Monoclinic Cd3Zn2Se3Te2 from first principles

The starting structure is that of CdSe (F-43m), with 2/5 of the Se replaced by Te and 2/5 of the Cd replaced by Zn in one ordered arrangement.

We optimised the atoms and lattice with plane-wave r2SCAN in VASP, keeping the symmetry. We then ran G0W0@PBEsol (VASP) on the result.

Computing times, on virtual CPUs of a shared Intel Xeon server
Method | k-points | One run
r2SCAN (VASP) | 6×5×6 | not given
r2SCAN (GPAW) | 6×5×6 | 15 min on 8 CPUs
GLLB-SC (GPAW) | 6×5×6 | 4.2 min on 4 CPUs
TASK (GPAW) | 6×5×6 | 12 min on 8 CPUs
PBE0 (VASP) | 3×3×3 | not given
HSE06 (VASP) | 3×3×3 | not given
G0W0@PBEsol (VASP) | 3×2×3 | not given
evGW0@r2SCAN (VASP) | 2×2×2 | not given
One run is the wall time to compute the 10-atom cell from scratch, at fixed geometry with those k-points, plus any analysis of its bands, orbitals and charges, which differs between methods.

The G0W0@PBEsol gap is rough, as its basis and k-mesh aren't fully converged. Spin-orbit coupling is left out of the properties listed below, though the crystal holds Te.

The crystal is monoclinic (Cm). Its primitive cell in POSCAR format:
Cd3Zn2Se3Te2
1.0
0 -4.317 0
-1.6218 0 5.8773
-9.6587 2.1585 -5.8883
Zn Se Cd Te
2 3 3 2
Direct
0.0102 0.0338 0.0204
0.602 0.5922 0.204
0.0995 0.3725 0.199
0.6936 0.9223 0.3872
0.2935 0.5268 0.5871
0.1924 0.1773 0.3848
0.7949 0.7808 0.5898
0.3998 0.4246 0.7997
0.5097 0.7817 0.0194
0.9043 0.138 0.8086

Band gap (eV): r2SCAN gives 0.89, G0W0@PBEsol gives 1.14
Formation energy (eV/atom): r2SCAN gives −0.677
Volume per atom (Å³): r2SCAN gives 28.63
Harmonic-mean electron mass (m_e): r2SCAN gives 0.097

In r2SCAN the valence edge is mainly Te p; the conduction edge is mainly Cd s, Se s and Zn s. The self-consistent evGW0@r2SCAN in the program VASP gives a band gap of 1.57 eV. PBE0 typically makes a semiconductor's gap 0.5 eV too wide. The hybrid PBE0 in the program VASP disagrees on the band gap, giving 1.93 eV. TASK in the program GPAW disagrees on the band gap, giving 1.73 eV.

At 0 K, the machine-learned potential PET-OMat-S finds no imaginary vibration in a supercell of 80 atoms.